Relaxed structures: CaFeIrP2

One point defect at a time was put into CaFeIrP2: P vacancy; P-on-Fe antisite; Ir vacancy. The perfect cell has 25 atoms. Its lattice was held, and the atoms relaxed.

CaFeIrP2 (I-4m2), relaxed in r2SCAN:
{"group": "I-4m2", "cell": {"a": 3.916, "c": 9.827}, "sites": [["Ca", "2a", 0, 0, 0], ["Fe", "2d", 0, 0.5, 0.75], ["Ir", "2c", 0, 0.5, 0.25], ["P", "4e", 0, 0, 0.3718]]}

A neutral P vacancy in CaFeIrP2 (I-4m2), 25-atom cell, relaxed in r2SCAN:
24
Lattice="-1.9582 5.8747 -4.9135 5.8747 1.9582 -4.9135 1.9582 -5.8747 -4.9135" pbc="T T T"
Ir 5.869 -0.034 -12.233
Fe 3.939 1.976 -12.228
Ca 3.916 0 -9.814
Ca 3.871 3.947 -9.821
P 1.959 -1.952 -8.51
P 5.873 -1.934 -8.522
P 1.96 1.934 -8.522
P 5.874 1.952 -8.51
P 1.958 5.875 -8.505
Fe 1.852 -0.017 -7.512
Fe 5.98 0.017 -7.512
Ir 3.924 -1.926 -7.411
Ir 3.909 1.926 -7.411
Ir 0 1.958 -7.374
Fe 1.935 3.899 -7.315
P 3.919 -3.843 -6.215
P 0.035 0.003 -6.197
P 3.914 3.843 -6.215
P -0.035 3.914 -6.197
Ca 2.036 -1.899 -4.937
Ca 2.003 1.928 -4.907
Ca 5.797 1.9 -4.937
Ir 1.964 0.034 -2.406
Fe 0 1.958 -2.444

A neutral P vacancy in CaFeIrP2 (I-4m2), 25-atom cell, relaxed in PBEsol:
24
Lattice="-1.9496 5.8487 -4.8403 5.8487 1.9496 -4.8403 1.9496 -5.8487 -4.8403" pbc="T T T"
Ir 5.847 -0.036 -12.049
Fe 3.921 1.971 -12.048
Ca 3.899 0 -9.679
Ca 3.854 3.925 -9.665
P 1.952 -1.949 -8.414
P 5.846 -1.935 -8.426
P 1.952 1.935 -8.426
P 5.846 1.949 -8.414
P 1.95 5.849 -8.405
Fe 1.861 -0.014 -7.393
Fe 5.938 0.014 -7.393
Ir 3.907 -1.879 -7.285
Ir 0 1.95 -7.264
Ir 3.891 1.879 -7.285
Fe 1.928 3.878 -7.208
P 3.9 -3.814 -6.101
P 0.032 0.003 -6.075
P 3.898 3.814 -6.101
P -0.032 3.896 -6.075
Ca 2.026 -1.886 -4.86
Ca 5.772 1.886 -4.86
Ca 1.995 1.924 -4.825
Ir 1.952 0.036 -2.369
Fe 0 1.95 -2.413

A neutral P-on-Fe antisite in CaFeIrP2 (I-4m2), 25-atom cell, relaxed in r2SCAN:
{"group": "I-4", "cell": {"a": 8.757, "c": 9.827}, "sites": [["Ca", "2c", 0, 0.5, 0.25], ["Ca", "8g", 0.0943, 0.1936, 0.7534], ["Fe", "8g", 0.0981, 0.7016, 0.5046], ["Ir", "2b", 0, 0, 0.5], ["Ir", "8g", 0.0978, 0.7029, 0.9964], ["P", "2a", 0, 0, 0], ["P", "4f", 0, 0.5, 0.6251], ["P", "8g", 0.1033, 0.2016, 0.38], ["P", "8g", 0.1136, 0.2278, 0.1323]]}

A neutral P-on-Fe antisite in CaFeIrP2 (I-4m2), 25-atom cell, relaxed in PBEsol:
{"group": "I-4", "cell": {"a": 8.719, "c": 9.681}, "sites": [["Ca", "2c", 0, 0.5, 0.25], ["Ca", "8g", 0.0944, 0.1935, 0.7527], ["Fe", "8g", 0.0982, 0.7015, 0.5041], ["Ir", "2b", 0, 0, 0.5], ["Ir", "8g", 0.0973, 0.7035, 0.9963], ["P", "2a", 0, 0, 0], ["P", "4f", 0, 0.5, 0.6263], ["P", "8g", 0.1026, 0.2024, 0.3781], ["P", "8g", 0.1127, 0.2259, 0.135]]}

A neutral Ir vacancy in CaFeIrP2 (I-4m2), 25-atom cell, relaxed in r2SCAN:
{"group": "I-4", "cell": {"a": 8.757, "c": 9.827}, "sites": [["Ca", "2a", 0, 0, 0], ["Ca", "8g", 0.0993, 0.6919, 0.4968], ["Fe", "2d", 0, 0.5, 0.75], ["Fe", "8g", 0.0994, 0.1967, 0.2538], ["Ir", "8g", 0.105, 0.1982, 0.7493], ["P", "4e", 0, 0, 0.3747], ["P", "8g", 0.0915, 0.6836, 0.1483], ["P", "8g", 0.0976, 0.7019, 0.8682]]}

A neutral Ir vacancy in CaFeIrP2 (I-4m2), 25-atom cell, relaxed in PBEsol:
{"group": "I-4", "cell": {"a": 8.719, "c": 9.681}, "sites": [["Ca", "2a", 0, 0, 0], ["Ca", "8g", 0.0992, 0.6929, 0.497], ["Fe", "2d", 0, 0.5, 0.75], ["Fe", "8g", 0.0996, 0.1962, 0.2527], ["Ir", "8g", 0.1055, 0.1988, 0.7498], ["P", "4e", 0, 0, 0.375], ["P", "8g", 0.0906, 0.6809, 0.1466], ["P", "8g", 0.0973, 0.7016, 0.8719]]}
